Relaxed structures: Ni2B

In Ni2B, every Ni atom was replaced by Fe, Co or Pd. Each began in the structure of Ni2B, and the atoms and the lattice relaxed within its symmetry.

Ni2B (C2/m), relaxed in r2SCAN+rVV10:
{"group": "C2/m", "cell": {"a": 7.643, "b": 2.948, "c": 5.556, "beta": 123.79}, "sites": [["B", "4i", 0.1325, 0.5, 0.6702], ["Ni", "4i", 0.0826, 0, 0.3624], ["Ni", "4i", 0.1785, 0.5, 0.0904]]}

Ni2B (C2/m), relaxed in HSE06:
{"group": "C2/m", "cell": {"a": 7.767, "b": 2.881, "c": 5.638, "beta": 124.13}, "sites": [["B", "4i", 0.1316, 0.5, 0.6708], ["Ni", "4i", 0.0825, 0, 0.3652], ["Ni", "4i", 0.1788, 0.5, 0.0919]]}

Fe2B (C2/m), spin-polarized, relaxed in r2SCAN:
{"group": "C2/m", "cell": {"a": 7.91, "b": 2.944, "c": 5.765, "beta": 123.72}, "sites": [["B", "4i", 0.1249, 0.5, 0.6555], ["Fe", "4i", 0.0866, 0, 0.3548], ["Fe", "4i", 0.1759, 0.5, 0.0827]]}

Fe2B (C2/m), spin-polarized, relaxed in PBEsol:
{"group": "C2/m", "cell": {"a": 7.837, "b": 2.855, "c": 5.728, "beta": 124.48}, "sites": [["B", "4i", 0.1297, 0.5, 0.6624], ["Fe", "4i", 0.0836, 0, 0.3599], ["Fe", "4i", 0.1708, 0.5, 0.077]]}

Fe2B (C2/m), spin-polarized, relaxed in r2SCAN+rVV10:
{"group": "C2/m", "cell": {"a": 7.891, "b": 2.934, "c": 5.753, "beta": 123.73}, "sites": [["B", "4i", 0.1252, 0.5, 0.6559], ["Fe", "4i", 0.0865, 0, 0.3549], ["Fe", "4i", 0.1754, 0.5, 0.0822]]}

Fe2B (C2/m), spin-polarized, relaxed in HSE06:
{"group": "C2/m", "cell": {"a": 8.06, "b": 3.002, "c": 5.779, "beta": 123.48}, "sites": [["B", "4i", 0.1202, 0.5, 0.6492], ["Fe", "4i", 0.0867, 0, 0.3448], ["Fe", "4i", 0.1798, 0.5, 0.0859]]}

Co2B (C2/m), spin-polarized, relaxed in PBEsol:
{"group": "C2/m", "cell": {"a": 7.954, "b": 2.741, "c": 5.725, "beta": 124.65}, "sites": [["B", "4i", 0.1281, 0.5, 0.6671], ["Co", "4i", 0.0829, 0, 0.3668], ["Co", "4i", 0.1705, 0.5, 0.0835]]}

Co2B (C2/m), spin-polarized, relaxed in r2SCAN+rVV10:
{"group": "C2/m", "cell": {"a": 8.018, "b": 2.768, "c": 5.742, "beta": 124.98}, "sites": [["B", "4i", 0.1268, 0.5, 0.6658], ["Co", "4i", 0.0846, 0, 0.3662], ["Co", "4i", 0.1704, 0.5, 0.0827]]}

Co2B (C2/m), spin-polarized, relaxed in HSE06 (doubtful):
{"group": "C2/m", "cell": {"a": 8.164, "b": 2.929, "c": 5.817, "beta": 125.9}, "sites": [["B", "4i", 0.1199, 0.5, 0.6615], ["Co", "4i", 0.0856, 0, 0.3543], ["Co", "4i", 0.1755, 0.5, 0.0844]]}

Pd2B (C2/m), relaxed in r2SCAN+rVV10:
{"group": "C2/m", "cell": {"a": 8.916, "b": 3.033, "c": 6.527, "beta": 126.26}, "sites": [["B", "4i", 0.1235, 0.5, 0.6604], ["Pd", "4i", 0.0756, 0, 0.365], ["Pd", "4i", 0.1847, 0.5, 0.1065]]}

Pd2B (C2/m), relaxed in HSE06:
{"group": "C2/m", "cell": {"a": 8.931, "b": 2.998, "c": 6.641, "beta": 126.24}, "sites": [["B", "4i", 0.1263, 0.5, 0.6579], ["Pd", "4i", 0.0753, 0, 0.3678], ["Pd", "4i", 0.1863, 0.5, 0.1093]]}

Pd2B (C2/m), held on the lattice of Ni2B, relaxed in r2SCAN+rVV10:
{"group": "C2/m", "cell": {"a": 7.643, "b": 2.948, "c": 5.556, "beta": 123.79}, "sites": [["B", "4i", 0.1239, 0.5, 0.6595], ["Pd", "4i", 0.0818, 0, 0.3541], ["Pd", "4i", 0.1806, 0.5, 0.096]]}

Pd2B (C2/m), held on the lattice of Ni2B, relaxed in HSE06:
{"group": "C2/m", "cell": {"a": 7.767, "b": 2.881, "c": 5.638, "beta": 124.13}, "sites": [["B", "4i", 0.1241, 0.5, 0.6611], ["Pd", "4i", 0.0814, 0, 0.3569], ["Pd", "4i", 0.1798, 0.5, 0.0961]]}
